Relaxed structures: BaCu2Si

One point defect at a time was put into BaCu2Si: Si vacancy; Cu vacancy; Si-on-Cu antisite. The perfect cell has 32 atoms. Its lattice was held, and the atoms relaxed.

BaCu2Si (R-3m), relaxed in PBEsol:
{"group": "R-3m", "cell": {"a": 4.132, "c": 16.717}, "sites": [["Ba", "3a", 0, 0, 0], ["Cu", "6c", 0, 0, 0.1869], ["Si", "3b", 0, 0, 0.5]]}

A neutral Si vacancy in BaCu2Si (R-3m), 32-atom cell, relaxed in r2SCAN:
{"group": "R-3m", "cell": {"a": 8.334, "c": 33.861}, "sites": [["Ba", "6c", 0, 0, 0.2506], ["Ba", "18h", 0.0009, 0.5004, 0.25], ["Cu", "6c", 0, 0, 0.1568], ["Cu", "6c", 0, 0, 0.3456], ["Cu", "18h", 0.0003, 0.5001, 0.8429], ["Cu", "18h", 0.0038, 0.5019, 0.3422], ["Si", "3b", 0, 0, 0.5], ["Si", "9d", 0, 0.5, 0.5], ["Si", "9e", 0, 0.5, 0]]}

A neutral Si vacancy in BaCu2Si (R-3m), 32-atom cell, relaxed in PBEsol:
{"group": "R-3m", "cell": {"a": 8.263, "c": 33.433}, "sites": [["Ba", "6c", 0, 0, 0.2507], ["Ba", "18h", 0.001, 0.5005, 0.2501], ["Cu", "6c", 0, 0, 0.1563], ["Cu", "6c", 0, 0, 0.3461], ["Cu", "18h", 0.0003, 0.5001, 0.8435], ["Cu", "18h", 0.0022, 0.5011, 0.3427], ["Si", "3b", 0, 0, 0.5], ["Si", "9d", 0, 0.5, 0.5], ["Si", "9e", 0, 0.5, 0]]}

A neutral Cu vacancy in BaCu2Si (R-3m), 32-atom cell, relaxed in r2SCAN:
{"group": "R3m", "cell": {"a": 8.334, "c": 33.861}, "sites": [["Ba", "3a", 0, 0, 0.0065], ["Ba", "3a", 0, 0, 0.4988], ["Ba", "9b", 0.1673, 0.3347, 0.3331], ["Ba", "9b", 0.168, 0.336, 0.8328], ["Cu", "3a", 0, 0, 0.4064], ["Cu", "3a", 0, 0, 0.5925], ["Cu", "3a", 0, 0, 0.9095], ["Cu", "9b", 0.0001, 0.5, 0.5926], ["Cu", "9b", 0.1667, 0.3335, 0.2402], ["Cu", "9b", 0.1673, 0.3345, 0.426], ["Cu", "9b", 0.1695, 0.3389, 0.7411], ["Si", "3a", 0, 0, 0.251], ["Si", "3a", 0, 0, 0.754], ["Si", "9b", 0.1668, 0.3337, 0.5825], ["Si", "9b", 0.1684, 0.3369, 0.0809]]}

A neutral Cu vacancy in BaCu2Si (R-3m), 32-atom cell, relaxed in PBEsol:
{"group": "R3m", "cell": {"a": 8.263, "c": 33.433}, "sites": [["Ba", "3a", 0, 0, 0.0058], ["Ba", "3a", 0, 0, 0.4987], ["Ba", "9b", 0.1675, 0.335, 0.3332], ["Ba", "9b", 0.1681, 0.3362, 0.8329], ["Cu", "3a", 0, 0, 0.4058], ["Cu", "3a", 0, 0, 0.5929], ["Cu", "3a", 0, 0, 0.9084], ["Cu", "9b", 0.0001, 0.5, 0.9063], ["Cu", "9b", 0.0002, 0.5001, 0.5933], ["Cu", "9b", 0.167, 0.3341, 0.4266], ["Cu", "9b", 0.1695, 0.339, 0.7407], ["Si", "3a", 0, 0, 0.2516], ["Si", "3a", 0, 0, 0.7547], ["Si", "9b", 0.1668, 0.3337, 0.5824], ["Si", "9b", 0.1679, 0.3359, 0.0807]]}

A neutral Si-on-Cu antisite in BaCu2Si (R-3m), 32-atom cell, relaxed in r2SCAN:
{"group": "R3m", "cell": {"a": 8.334, "c": 33.861}, "sites": [["Ba", "3a", 0, 0, 0.0017], ["Ba", "3a", 0, 0, 0.5002], ["Ba", "9b", 0.0011, 0.5005, 0.5008], ["Ba", "9b", 0.1674, 0.3348, 0.3325], ["Cu", "3a", 0, 0, 0.4084], ["Cu", "3a", 0, 0, 0.5932], ["Cu", "3a", 0, 0, 0.9092], ["Cu", "9b", 0.1667, 0.3333, 0.2403], ["Cu", "9b", 0.1668, 0.3336, 0.9264], ["Cu", "9b", 0.1679, 0.3358, 0.426], ["Cu", "9b", 0.1701, 0.3402, 0.7399], ["Si", "3a", 0, 0, 0.1033], ["Si", "3a", 0, 0, 0.2547], ["Si", "3a", 0, 0, 0.7553], ["Si", "9b", 0.0004, 0.5002, 0.2484], ["Si", "9b", 0.168, 0.3361, 0.0771]]}

A neutral Si-on-Cu antisite in BaCu2Si (R-3m), 32-atom cell, relaxed in PBEsol:
{"group": "R3m", "cell": {"a": 8.263, "c": 33.433}, "sites": [["Ba", "3a", 0, 0, 0.0017], ["Ba", "3a", 0, 0, 0.5], ["Ba", "9b", 0.0018, 0.5009, 0.5009], ["Ba", "9b", 0.1675, 0.335, 0.3325], ["Cu", "3a", 0, 0, 0.4075], ["Cu", "3a", 0, 0, 0.5937], ["Cu", "3a", 0, 0, 0.9085], ["Cu", "9b", 0.0003, 0.5001, 0.9064], ["Cu", "9b", 0.1667, 0.3334, 0.9271], ["Cu", "9b", 0.1677, 0.3353, 0.4267], ["Cu", "9b", 0.1697, 0.3394, 0.7394], ["Si", "3a", 0, 0, 0.1039], ["Si", "3a", 0, 0, 0.2547], ["Si", "3a", 0, 0, 0.7543], ["Si", "9b", 0.0004, 0.5002, 0.2483], ["Si", "9b", 0.168, 0.3361, 0.0773]]}
